Relaxed structures: MnCoPtNi

Biaxial strain was applied to MnCoPtNi in the (001) plane. Positive strain is tensile. Indices refer to the conventional cell of the ordered crystal (Imma). The atoms and the rest of the lattice relaxed, so that the only stress is the imposed one.

MnCoPtNi (Imma), spin-polarized, relaxed in PBEsol (Quantum ESPRESSO) (doubtful):
{"group": "Imma", "cell": {"a": 5.215, "b": 7.262, "c": 5.129}, "sites": [["Co", "4a", 0, 0, 0], ["Mn", "4b", 0, 0, 0.5], ["Ni", "4d", 0.25, 0.25, 0.75], ["Pt", "4c", 0.25, 0.25, 0.25]]}

MnCoPtNi (Imma), -1% biaxial strain in the (001) plane, spin-polarized, relaxed in PBEsol (Quantum ESPRESSO):
{"group": "Imma", "cell": {"a": 5.163, "b": 7.191, "c": 5.157}, "sites": [["Co", "4a", 0, 0, 0], ["Mn", "4b", 0, 0, 0.5], ["Ni", "4d", 0.25, 0.25, 0.75], ["Pt", "4c", 0.25, 0.25, 0.25]]}

MnCoPtNi (Imma), -2% biaxial strain in the (001) plane, spin-polarized, relaxed in PBEsol (Quantum ESPRESSO):
{"group": "Imma", "cell": {"a": 5.111, "b": 7.118, "c": 5.188}, "sites": [["Co", "4a", 0, 0, 0], ["Mn", "4b", 0, 0, 0.5], ["Ni", "4d", 0.25, 0.25, 0.75], ["Pt", "4c", 0.25, 0.25, 0.25]]}

MnCoPtNi (Imma), -3% biaxial strain in the (001) plane, spin-polarized, relaxed in PBEsol (Quantum ESPRESSO) (doubtful):
{"group": "Imma", "cell": {"a": 5.059, "b": 7.045, "c": 5.222}, "sites": [["Co", "4a", 0, 0, 0], ["Mn", "4b", 0, 0, 0.5], ["Ni", "4d", 0.25, 0.25, 0.75], ["Pt", "4c", 0.25, 0.25, 0.25]]}

MnCoPtNi (Imma), -3% biaxial strain in the (001) plane, other dimensions held, spin-polarized, relaxed in PBEsol (Quantum ESPRESSO):
{"group": "Imma", "cell": {"a": 5.059, "b": 7.045, "c": 5.129}, "sites": [["Co", "4a", 0, 0, 0], ["Mn", "4b", 0, 0, 0.5], ["Ni", "4d", 0.25, 0.25, 0.75], ["Pt", "4c", 0.25, 0.25, 0.25]]}
